Relaxed structures: IrCo5Ni

In IrCo5Ni, one Ir atom in 5 was replaced by In or Au. All runs used one cell of 35 atoms, in which the atoms and the lattice relaxed.

IrCo5Ni (I4mm), spin-polarized, relaxed in r2SCAN:
{"group": "I4mm", "cell": {"a": 2.566, "c": 24.248}, "sites": [["Co", "2a", 0, 0, 0.0035], ["Co", "2a", 0, 0, 0.1418], ["Co", "2a", 0, 0, 0.4343], ["Co", "2a", 0, 0, 0.5726], ["Co", "2a", 0, 0, 0.7101], ["Ir", "2a", 0, 0, 0.8577], ["Ni", "2a", 0, 0, 0.28]]}

In substituting for Ir in IrCo5Ni (I4mm), 1 in 5, spin-polarized, relaxed in r2SCAN:
{"group": "I4", "cell": {"a": 5.775, "c": 24.232}, "sites": [["Co", "2a", 0, 0, 0.2026], ["Co", "2a", 0, 0, 0.3416], ["Co", "2a", 0, 0, 0.6354], ["Co", "2a", 0, 0, 0.7732], ["Co", "2a", 0, 0, 0.9104], ["Co", "8c", 0.0984, 0.7016, 0.273], ["Co", "8c", 0.0991, 0.7006, 0.7047], ["Co", "8c", 0.0994, 0.7006, 0.8414], ["Co", "8c", 0.1014, 0.6997, 0.409], ["Co", "8c", 0.104, 0.6891, 0.137], ["In", "2a", 0, 0, 0.0557], ["Ir", "8c", 0.0878, 0.7012, 0.5575], ["Ni", "2a", 0, 0, 0.4788], ["Ni", "8c", 0.1036, 0.6915, 0.9779]]}

In substituting for Ir in IrCo5Ni (I4mm), 1 in 5, spin-polarized, relaxed in PBEsol:
{"group": "I4", "cell": {"a": 5.713, "c": 23.986}, "sites": [["Co", "2a", 0, 0, 0.203], ["Co", "2a", 0, 0, 0.3415], ["Co", "2a", 0, 0, 0.6353], ["Co", "2a", 0, 0, 0.7727], ["Co", "2a", 0, 0, 0.9096], ["Co", "8c", 0.0988, 0.7014, 0.2726], ["Co", "8c", 0.0991, 0.7003, 0.8413], ["Co", "8c", 0.0998, 0.6999, 0.7048], ["Co", "8c", 0.1015, 0.6995, 0.4085], ["Co", "8c", 0.1032, 0.6908, 0.1368], ["In", "2a", 0, 0, 0.0566], ["Ir", "8c", 0.0876, 0.7007, 0.5583], ["Ni", "2a", 0, 0, 0.479], ["Ni", "8c", 0.1033, 0.6931, 0.9783]]}

Au substituting for Ir in IrCo5Ni (I4mm), 1 in 5, spin-polarized, relaxed in r2SCAN:
{"group": "I4", "cell": {"a": 5.759, "c": 24.255}, "sites": [["Au", "2a", 0, 0, 0.0558], ["Co", "2a", 0, 0, 0.2035], ["Co", "2a", 0, 0, 0.3418], ["Co", "2a", 0, 0, 0.6357], ["Co", "2a", 0, 0, 0.773], ["Co", "2a", 0, 0, 0.9106], ["Co", "8c", 0.0986, 0.7002, 0.7043], ["Co", "8c", 0.099, 0.7007, 0.2729], ["Co", "8c", 0.0997, 0.7006, 0.8416], ["Co", "8c", 0.1003, 0.6996, 0.4095], ["Co", "8c", 0.1009, 0.6958, 0.1355], ["Ir", "8c", 0.0884, 0.7027, 0.5577], ["Ni", "2a", 0, 0, 0.479], ["Ni", "8c", 0.1025, 0.6932, 0.9786]]}

Au substituting for Ir in IrCo5Ni (I4mm), 1 in 5, spin-polarized, relaxed in PBEsol:
{"group": "I4", "cell": {"a": 5.698, "c": 24.01}, "sites": [["Au", "2a", 0, 0, 0.0568], ["Co", "2a", 0, 0, 0.2033], ["Co", "2a", 0, 0, 0.3418], ["Co", "2a", 0, 0, 0.6352], ["Co", "2a", 0, 0, 0.7723], ["Co", "2a", 0, 0, 0.9097], ["Co", "8c", 0.0991, 0.6994, 0.7045], ["Co", "8c", 0.0991, 0.7009, 0.2725], ["Co", "8c", 0.0993, 0.7005, 0.8414], ["Co", "8c", 0.1001, 0.699, 0.4089], ["Co", "8c", 0.1013, 0.6944, 0.1358], ["Ir", "8c", 0.0895, 0.7019, 0.5584], ["Ni", "2a", 0, 0, 0.4792], ["Ni", "8c", 0.1023, 0.6946, 0.9789]]}
